Relaxed structures: CdZn5O6

The amount of Mg in CdZn5O6 was varied, by putting it in place of one Zn atom (site 3 of 5) in cells of 48 and 12 atoms. In each cell the atoms and the lattice relaxed.

CdZn5O6 (P3m1), relaxed in LDA:
{"group": "P3m1", "cell": {"a": 3.223, "c": 15.923}, "sites": [["Cd", "1b", "1/3", "2/3", 0.3383], ["O", "1b", "1/3", "2/3", 0.1164], ["O", "1b", "1/3", "2/3", 0.4746], ["O", "1b", "1/3", "2/3", 0.7954], ["O", "1c", "2/3", "1/3", 0.2753], ["O", "1c", "2/3", "1/3", 0.6349], ["O", "1c", "2/3", "1/3", 0.9559], ["Zn", "1b", "1/3", "2/3", 0.6734], ["Zn", "1b", "1/3", "2/3", 0.9946], ["Zn", "1c", "2/3", "1/3", 0.155], ["Zn", "1c", "2/3", "1/3", 0.5129], ["Zn", "1c", "2/3", "1/3", 0.834]]}

Mg substituting for Zn (site 3 of 5) in CdZn5O6 (P3m1), 5% Mg, relaxed in LDA:
{"group": "P3m1", "cell": {"a": 6.449, "c": 15.914}, "sites": [["Cd", "1b", "1/3", "2/3", 0.3385], ["Cd", "3d", 0.3339, 0.167, 0.3382], ["Mg", "1a", 0, 0, 0.513], ["O", "1a", 0, 0, 0.2755], ["O", "1a", 0, 0, 0.635], ["O", "1a", 0, 0, 0.956], ["O", "1b", "1/3", "2/3", 0.1165], ["O", "1b", "1/3", "2/3", 0.4749], ["O", "1b", "1/3", "2/3", 0.7952], ["O", "3d", 0, 0.5, 0.956], ["O", "3d", 0.0003, 0.5001, 0.2753], ["O", "3d", 0.3329, 0.1665, 0.4745], ["O", "3d", 0.3333, 0.1666, 0.1165], ["O", "3d", 0.3334, 0.1667, 0.7956], ["O", "3d", 0.5001, 0.0003, 0.6348], ["Zn", "1a", 0, 0, 0.155], ["Zn", "1a", 0, 0, 0.834], ["Zn", "1b", "1/3", "2/3", 0.673], ["Zn", "1b", "1/3", "2/3", 0.9945], ["Zn", "3d", 0.0001, 0.5, 0.1548], ["Zn", "3d", 0.0002, 0.5001, 0.834], ["Zn", "3d", 0.3327, 0.1664, 0.6737], ["Zn", "3d", 0.3333, 0.1667, 0.9945], ["Zn", "3d", 0.5009, 0.0017, 0.5125]]}

Mg substituting for Zn (site 3 of 5) in CdZn5O6 (P3m1), 20% Mg, relaxed in LDA:
12
Lattice="3.2319 0 0 -1.616 2.7989 0 0 0 15.8706" pbc="T T T"
O 0 1.866 1.854
Zn 1.616 0.933 2.455
O 1.616 0.933 4.375
Cd 0 1.866 5.37
O 0 1.866 7.54
Mg 1.616 0.933 8.119
O 1.616 0.933 10.071
Zn 0 1.866 10.688
O 0 1.866 12.631
Zn 1.616 0.933 13.233
O 1.616 0.933 15.178
Zn 0 1.866 15.781
